Hexagonal Hf3IrPdIn3 from first principles

Hf3IrPdIn3 was built from Ti3IrPdIn3 (P-6) by replacing Ti by Hf.

How was it computed?
We optimised the atoms and lattice with plane-wave r2SCAN in VASP, keeping the symmetry. For comparison we relaxed it with PBEsol (VASP) and the machine-learned potential SevenNet-l3i5.

Computing times, on virtual CPUs of a shared Intel Xeon server
Method | k-points | One run
r2SCAN (VASP) | 6×6×13 | not given
r2SCAN (GPAW) | 6×6×13 | 4.6 min on 8 CPUs
PBEsol (VASP) | 6×6×13 | not given
r2SCAN+rVV10 (VASP) | 6×6×13 | not given
MS-B86bl (VASP) | 6×6×13 | not given
HSE06 (VASP) | 6×6×10 | not given
HSE03 (VASP) | 6×6×10 | not given
SevenNet-l3i5 | n/a | under 1 s on 1 CPU
One run is the wall time to compute the 8-atom cell from scratch, at fixed geometry with those k-points, plus any analysis of its bands, orbitals and charges, which differs between methods. HSE06 (VASP) takes its exact exchange from every second k-point along each axis. HSE03 (VASP) takes its exact exchange from every second k-point along each axis.

The density of states is a broadened average over interpolated bands, and can be 20% or more from the value at the Fermi level itself.

Where are the atoms?
Hexagonal, P-6 (No. 174), with a = 7.427 Å, c = 3.332 Å
Hf 3j (0.3464, 0.2546, 0)
Pd 1b (0, 0, 1/2)
In 3k (0.1044, 0.4297, 1/2)
Ir 1f (2/3, 1/3, 1/2)

What is known of its stability?
At 0 K, SevenNet-l3i5 finds it unstable, with imaginary vibration in a supercell of 32 atoms (down to 51i cm⁻¹).

What does the calculation predict?
Formation energy (eV/atom): r2SCAN gives −0.634, PBEsol gives −0.578, SevenNet-l3i5 gives −0.551
Volume per atom (Å³): r2SCAN gives 19.90, PBEsol gives 19.49, SevenNet-l3i5 gives 20.46
Bulk modulus (GPa): SevenNet-l3i5 gives 114
Density of states at E_F (states/eV per atom): r2SCAN gives 0.36, PBEsol gives 0.40

It has no band gap in r2SCAN. It has none in HSE06 or HSE03 either.